Relaxed structures: ZnCdTe2

Biaxial strain was applied to ZnCdTe2 in the (001) plane. Positive strain is tensile. The atoms and the rest of the lattice relaxed, so that the only stress is the imposed one.

ZnCdTe2 (P-4m2), relaxed in LDA (GPAW):
{"group": "P-4m2", "cell": {"a": 4.357, "c": 6.22}, "sites": [["Cd", "1d", 0, 0, 0.5], ["Te", "2g", 0, 0.5, 0.7698], ["Zn", "1b", 0.5, 0.5, 0]]}

ZnCdTe2 (P-4m2), relaxed in PBEsol+D3(BJ)+U (VASP):
{"group": "P-4m2", "cell": {"a": 4.364, "c": 6.235}, "sites": [["Cd", "1d", 0, 0, 0.5], ["Te", "2g", 0, 0.5, 0.7718], ["Zn", "1b", 0.5, 0.5, 0]]}

ZnCdTe2 (P-4m2), +1.2% biaxial strain in the (001) plane, relaxed in LDA (GPAW):
{"group": "P-4m2", "cell": {"a": 4.408, "c": 6.128}, "sites": [["Cd", "1d", 0, 0, 0.5], ["Te", "2g", 0, 0.5, 0.7699], ["Zn", "1b", 0.5, 0.5, 0]]}

ZnCdTe2 (P-4m2), +1.2% biaxial strain in the (001) plane, relaxed in PBEsol+D3(BJ)+U (VASP):
{"group": "P-4m2", "cell": {"a": 4.418, "c": 6.134}, "sites": [["Cd", "1d", 0, 0, 0.5], ["Te", "2g", 0, 0.5, 0.772], ["Zn", "1b", 0.5, 0.5, 0]]}

ZnCdTe2 (P-4m2), +1.2% biaxial strain in the (001) plane, relaxed in r2SCAN (GPAW):
{"group": "P-4m2", "cell": {"a": 4.504, "c": 6.274}, "sites": [["Cd", "1d", 0, 0, 0.5], ["Te", "2g", 0, 0.5, 0.7704], ["Zn", "1b", 0.5, 0.5, 0]]}

ZnCdTe2 (P-4m2), +1.2% biaxial strain in the (001) plane, relaxed in PBE (CP2K):
{"group": "P-4m2", "cell": {"a": 4.577, "c": 6.365}, "sites": [["Cd", "1d", 0, 0, 0.5], ["Te", "2g", 0, 0.5, 0.7693], ["Zn", "1b", 0.5, 0.5, 0]]}

ZnCdTe2 (P-4m2), +2.4% biaxial strain in the (001) plane, relaxed in LDA (GPAW):
{"group": "P-4m2", "cell": {"a": 4.461, "c": 6.033}, "sites": [["Cd", "1d", 0, 0, 0.5], ["Te", "2g", 0, 0.5, 0.77], ["Zn", "1b", 0.5, 0.5, 0]]}

ZnCdTe2 (P-4m2), +2.4% biaxial strain in the (001) plane, relaxed in PBEsol+D3(BJ)+U (VASP):
{"group": "P-4m2", "cell": {"a": 4.47, "c": 6.031}, "sites": [["Cd", "1d", 0, 0, 0.5], ["Te", "2g", 0, 0.5, 0.7723], ["Zn", "1b", 0.5, 0.5, 0]]}

ZnCdTe2 (P-4m2), +2.4% biaxial strain in the (001) plane, relaxed in r2SCAN (GPAW):
{"group": "P-4m2", "cell": {"a": 4.557, "c": 6.18}, "sites": [["Cd", "1d", 0, 0, 0.5], ["Te", "2g", 0, 0.5, 0.7705], ["Zn", "1b", 0.5, 0.5, 0]]}

ZnCdTe2 (P-4m2), +2.4% biaxial strain in the (001) plane, relaxed in PBE (CP2K):
{"group": "P-4m2", "cell": {"a": 4.631, "c": 6.272}, "sites": [["Cd", "1d", 0, 0, 0.5], ["Te", "2g", 0, 0.5, 0.7694], ["Zn", "1b", 0.5, 0.5, 0]]}

ZnCdTe2 (P-4m2), +3.6% biaxial strain in the (001) plane, relaxed in LDA (GPAW):
{"group": "P-4m2", "cell": {"a": 4.513, "c": 5.934}, "sites": [["Cd", "1d", 0, 0, 0.5], ["Te", "2g", 0, 0.5, 0.7702], ["Zn", "1b", 0.5, 0.5, 0]]}

ZnCdTe2 (P-4m2), +3.6% biaxial strain in the (001) plane, relaxed in PBEsol+D3(BJ)+U (VASP):
{"group": "P-4m2", "cell": {"a": 4.522, "c": 5.927}, "sites": [["Cd", "1d", 0, 0, 0.5], ["Te", "2g", 0, 0.5, 0.7726], ["Zn", "1b", 0.5, 0.5, 0]]}

ZnCdTe2 (P-4m2), +3.6% biaxial strain in the (001) plane, relaxed in r2SCAN (GPAW):
{"group": "P-4m2", "cell": {"a": 4.611, "c": 6.083}, "sites": [["Cd", "1d", 0, 0, 0.5], ["Te", "2g", 0, 0.5, 0.7706], ["Zn", "1b", 0.5, 0.5, 0]]}

ZnCdTe2 (P-4m2), +3.6% biaxial strain in the (001) plane, relaxed in PBE (CP2K):
{"group": "P-4m2", "cell": {"a": 4.686, "c": 6.177}, "sites": [["Cd", "1d", 0, 0, 0.5], ["Te", "2g", 0, 0.5, 0.7695], ["Zn", "1b", 0.5, 0.5, 0]]}

ZnCdTe2 (P-4m2), +3.6% biaxial strain in the (001) plane, other dimensions held, relaxed in LDA (GPAW):
{"group": "P-4m2", "cell": {"a": 4.513, "c": 6.223}, "sites": [["Cd", "1d", 0, 0, 0.5], ["Te", "2g", 0, 0.5, 0.7692], ["Zn", "1b", 0.5, 0.5, 0]]}

ZnCdTe2 (P-4m2), +3.6% biaxial strain in the (001) plane, other dimensions held, relaxed in PBEsol+D3(BJ)+U (VASP):
{"group": "P-4m2", "cell": {"a": 4.522, "c": 6.232}, "sites": [["Cd", "1d", 0, 0, 0.5], ["Te", "2g", 0, 0.5, 0.7712], ["Zn", "1b", 0.5, 0.5, 0]]}

ZnCdTe2 (P-4m2), +3.6% biaxial strain in the (001) plane, other dimensions held, relaxed in r2SCAN (GPAW):
{"group": "P-4m2", "cell": {"a": 4.611, "c": 6.366}, "sites": [["Cd", "1d", 0, 0, 0.5], ["Te", "2g", 0, 0.5, 0.7698], ["Zn", "1b", 0.5, 0.5, 0]]}

ZnCdTe2 (P-4m2), +3.6% biaxial strain in the (001) plane, other dimensions held, relaxed in PBE (CP2K):
{"group": "P-4m2", "cell": {"a": 4.686, "c": 6.456}, "sites": [["Cd", "1d", 0, 0, 0.5], ["Te", "2g", 0, 0.5, 0.7687], ["Zn", "1b", 0.5, 0.5, 0]]}
